Magnetic moments of Mn8PdSi2Sb4 (I-42m)

The starting structure is that of Nb8PdSi2Sb4 (I-42m), with Nb replaced by Mn.

Method
VASP relaxed the atoms and the lattice in PBE, with PBE PAW potentials (Si, Mn_pv, Pd, Sb), a 520 eV cutoff, Gaussian smearing of 0.1 eV and 6×6×6 k-points along the computed cell's own vectors. The spins are collinear and spin–orbit coupling is left out, so no moment has an orbital part. An atom's moment is the part within a sphere round it, so the atoms' moments needn't add up to the cell's. In a test, such moments on V to Ni lay typically 0.2 to 0.4 μB from measured ordered moments. In a test, a search of spin orders like the one below ended with antiparallel spins for three in four known antiferromagnets, and with parallel ones for seven in eight ferromagnets.

Computing times, on virtual CPUs of a shared server
Method | k-points | Work | Runs | Total CPU time
PBE (VASP) | 6×6×6 | 1 cell of 15 atoms, relaxed | 5 | 4.5 h
A total includes any relaxation, mostly from another method's geometry, and further runs for band edges, spin states, other properties or references, whose cells and meshes can differ.

The PBE formation energy is against the pure elements, each relaxed by the same method, and has no fitted corrections. In a test on known compounds, such values lay typically 0.05 eV per atom from measured enthalpies, and over 0.18 in one case of ten. It doesn't show whether the crystal is stable against other compounds.

Structure
The crystal is tetragonal (I-42m). Its 15-atom cell in JSON:
{"lattice_angstrom": [[-4.9136, 4.9136, 2.3897], [4.9136, -4.9136, 2.3897], [4.9136, 4.9136, -2.3897]], "species": ["Si", "Si", "Mn", "Mn", "Mn", "Mn", "Mn", "Mn", "Mn", "Mn", "Pd", "Sb", "Sb", "Sb", "Sb"], "fractional": [[0.0, 0.5, 0.5], [0.5, 0.0, 0.5], [0.0412, 0.8199, 0.3765], [0.4434, 0.6647, 0.6235], [0.9588, 0.3353, 0.7787], [0.5566, 0.1801, 0.2213], [0.1801, 0.5566, 0.2213], [0.3353, 0.9588, 0.7787], [0.6647, 0.4434, 0.6235], [0.8199, 0.0412, 0.3765], [0.5, 0.5, 0.0], [0.6402, 0.9545, 0.0], [0.9545, 0.6402, 0.0], [0.3598, 0.3598, 0.3143], [0.0455, 0.0455, 0.6857]]}

Spin moments in μB, in the same order of atoms:
PBE: −0.12 −0.12 2.52 2.52 2.52 2.52 2.52 2.52 2.52 2.52 −0.06 −0.13 −0.13 −0.13 −0.13

Results
Net spin moment of the 15-atom cell: PBE gives 19.23 μB
Formation energy: PBE gives −0.108 eV/atom
Volume: PBE gives 15.39 Å³ per atom

In PBE the state given has parallel spins, and no gap or one of under 0.1 eV. Its spins started with sizes of 4 μB on Mn. The crystal was first relaxed from a start with parallel spins, and two other patterns of signs were then tried at that geometry. The first state is the one given. The nearest other had antiparallel spins that don't cancel, with a net moment of 15.15 μB for this cell, and lay 55 meV per atom of Mn above it. An order that wasn't tried may lie lower. The relaxation kept the symmetry of the atoms and their starting spins. Any distortions of under 0.02 Å were then averaged out.